Relaxed structures: NiTi

Films of NiTi with (010) faces were cut to different thicknesses. Each has the bulk's composition, and bare surfaces. The in-plane lattice was held at the bulk's, and all atoms relaxed.

The (010) surface of NiTi (Pnma), 4.1 Å film, relaxed in r2SCAN:
8
Lattice="5.0963 0 0 0 5.161 0 0 0 15.0285" pbc="T T F"
Ni 3.262 0.396 6.54
Ni 4.382 2.976 6.54
Ti 0.602 0.834 6.628
Ti 1.946 3.415 6.628
Ti 3.151 1.746 8.4
Ti 4.494 4.327 8.4
Ni 0.714 2.185 8.489
Ni 1.834 4.765 8.489

The (010) surface of NiTi (Pnma), 6.1 Å film, relaxed in r2SCAN:
12
Lattice="5.0963 0 0 0 5.161 0 0 0 17.0571" pbc="T T F"
Ni 3.165 0.381 6.564
Ti 0.549 0.773 6.573
Ni 4.48 2.962 6.564
Ti 1.999 3.353 6.573
Ti 3.268 1.728 8.529
Ni 0.779 2.257 8.529
Ti 4.376 4.309 8.529
Ni 1.769 4.838 8.529
Ni 3.165 0.381 10.494
Ti 0.549 0.773 10.485
Ni 4.48 2.962 10.494
Ti 1.999 3.353 10.485
